TiIrSi4 (Amm2)

This crystal was modelled from TiNiSi4 (Amm2; itself made from TiSi2 by substitution) by replacing Ni by Ir.

Method
VASP relaxed the cell in r2SCAN, with PBE PAW potentials (Si, Ti_sv, Ir), a 450 eV cutoff, Gaussian smearing of 0.1 eV. A copy was also relaxed with PBEsol (VASP) and the machine-learned potential SevenNet-l3i5.

Computing times, on virtual CPUs of a shared Intel Xeon server
Method | k-points | One run
r2SCAN (VASP) | 11×11×11 | not given
r2SCAN (GPAW) | 11×11×11 | 6.8 min on 8 CPUs
PBEsol (VASP) | 11×11×11 | not given
rSCAN (VASP) | 11×11×11 | not given
SevenNet-l3i5 | n/a | under 1 s on 1 CPU
One run is the wall time to compute the 6-atom cell from scratch, at fixed geometry with those k-points, plus any analysis of its bands, orbitals and charges, which differs between methods.

The density of states is a broadened average over interpolated bands, and can be 20% or more from the value at the Fermi level itself.

Structure
The crystal is orthorhombic, Amm2 (No. 38), with a = 3.696 Å, b = 3.583 Å, c = 12.583 Å. Its sites are Si 2b (1/2, 0, 0.4330), 2a (0, 0, 0.5597), 2b (1/2, 0, 0.7583), 2a (0, 0, 0.2517); Ti 2b (1/2, 0, 0.1062); Ir 2a (0, 0, 0.8911).

Properties
Formation energy (eV/atom): r2SCAN gives −0.241, PBEsol gives −0.383, SevenNet-l3i5 gives −0.438
Volume per atom (Å³): r2SCAN gives 13.89, PBEsol gives 13.60, SevenNet-l3i5 gives 14.12
Density of states at E_F (states/eV per atom): r2SCAN gives 0.43, PBEsol gives 0.50

It has no band gap in r2SCAN, and the states at the Fermi level are mainly Ti d and Ir d.

Stability
At 0 K, SevenNet-l3i5 finds it unstable against strain.